Relaxed structures: Y2Pd12BiSb

In Y2Pd12BiSb, every Sb atom was replaced by P or As. Each began in the structure of Y2Pd12BiSb, and the atoms and the lattice relaxed within its symmetry.

Y2Pd12BiP (I4/mmm), unstable to distortion according to a learned potential, relaxed in PBEsol (VASP):
{"group": "I4/mmm", "cell": {"a": 7.901, "c": 8.294}, "sites": [["Bi", "2a", 0, 0, 0], ["P", "2b", 0, 0, 0.5], ["Pd", "8h", 0.2139, 0.2139, 0.5], ["Pd", "16n", 0, 0.2498, 0.2378], ["Y", "4c", 0, 0.5, 0]]}

Y2Pd12BiAs (I4/mmm), relaxed in PBEsol (VASP):
{"group": "I4/mmm", "cell": {"a": 7.964, "c": 8.205}, "sites": [["As", "2b", 0, 0, 0.5], ["Bi", "2a", 0, 0, 0], ["Pd", "8h", 0.229, 0.229, 0.5], ["Pd", "16n", 0, 0.2499, 0.243], ["Y", "4c", 0, 0.5, 0]]}
